Relaxed structures: Sn3Ge5

In Sn3Ge5, every Sn atom was replaced by Si or Pb. Each began in the structure of Sn3Ge5, and the atoms and the lattice relaxed within its symmetry.

Sn3Ge5 (Amm2), relaxed in r2SCAN:
{"group": "Amm2", "cell": {"a": 4.261, "b": 8.492, "c": 12.103}, "sites": [["Ge", "2a", 0, 0, 0.0082], ["Ge", "2b", 0.5, 0, 0.1241], ["Ge", "2b", 0.5, 0, 0.6337], ["Ge", "4e", 0.5, 0.2497, 0.7419], ["Sn", "2a", 0, 0, 0.509], ["Sn", "4d", 0, 0.2417, 0.8706]]}

Sn3Ge5 (Amm2), relaxed in PBEsol:
{"group": "Amm2", "cell": {"a": 4.254, "b": 8.473, "c": 12.08}, "sites": [["Ge", "2a", 0, 0, 0.0087], ["Ge", "2b", 0.5, 0, 0.1239], ["Ge", "2b", 0.5, 0, 0.634], ["Ge", "4e", 0.5, 0.2496, 0.2418], ["Sn", "2a", 0, 0, 0.5088], ["Sn", "4d", 0, 0.2412, 0.8705]]}

Sn3Ge5 (Amm2), relaxed in HSE06:
{"group": "Amm2", "cell": {"a": 4.26, "b": 8.494, "c": 12.1}, "sites": [["Ge", "2a", 0, 0, 0.0079], ["Ge", "2b", 0.5, 0, 0.1242], ["Ge", "2b", 0.5, 0, 0.6334], ["Ge", "4e", 0.5, 0.2497, 0.7421], ["Sn", "2a", 0, 0, 0.5088], ["Sn", "4d", 0, 0.242, 0.8707]]}

Pb3Ge5 (Amm2), relaxed in PBEsol:
{"group": "Amm2", "cell": {"a": 4.351, "b": 8.563, "c": 12.571}, "sites": [["Ge", "2a", 0, 0, 0.0139], ["Ge", "2b", 0.5, 0, 0.1236], ["Ge", "2b", 0.5, 0, 0.6372], ["Ge", "4e", 0.5, 0.2493, 0.2385], ["Pb", "2a", 0, 0, 0.5124], ["Pb", "4d", 0, 0.2372, 0.8679]]}

Pb3Ge5 (Amm2), relaxed in HSE06:
{"group": "Amm2", "cell": {"a": 4.36, "b": 8.611, "c": 12.54}, "sites": [["Ge", "2a", 0, 0, 0.0121], ["Ge", "2b", 0.5, 0, 0.1234], ["Ge", "2b", 0.5, 0, 0.6369], ["Ge", "4e", 0.5, 0.2496, 0.2391], ["Pb", "2a", 0, 0, 0.5123], ["Pb", "4d", 0, 0.2389, 0.8686]]}

Pb3Ge5 (Amm2), held on the lattice of Sn3Ge5, relaxed in r2SCAN:
{"group": "Amm2", "cell": {"a": 4.261, "b": 8.492, "c": 12.103}, "sites": [["Ge", "2a", 0, 0, 0.0137], ["Ge", "2b", 0.5, 0, 0.124], ["Ge", "2b", 0.5, 0, 0.6376], ["Ge", "4e", 0.5, 0.249, 0.2379], ["Pb", "2a", 0, 0, 0.5112], ["Pb", "4d", 0, 0.2371, 0.8688]]}

Pb3Ge5 (Amm2), held on the lattice of Sn3Ge5, relaxed in PBEsol:
{"group": "Amm2", "cell": {"a": 4.254, "b": 8.473, "c": 12.08}, "sites": [["Ge", "2a", 0, 0, 0.0144], ["Ge", "2b", 0.5, 0, 0.1242], ["Ge", "2b", 0.5, 0, 0.6377], ["Ge", "4e", 0.5, 0.2486, 0.2377], ["Pb", "2a", 0, 0, 0.511], ["Pb", "4d", 0, 0.2362, 0.8686]]}

Pb3Ge5 (Amm2), held on the lattice of Sn3Ge5, relaxed in HSE06:
{"group": "Amm2", "cell": {"a": 4.26, "b": 8.494, "c": 12.1}, "sites": [["Ge", "2a", 0, 0, 0.0126], ["Ge", "2b", 0.5, 0, 0.1237], ["Ge", "2b", 0.5, 0, 0.6373], ["Ge", "4e", 0.5, 0.2489, 0.2385], ["Pb", "2a", 0, 0, 0.5112], ["Pb", "4d", 0, 0.238, 0.8691]]}
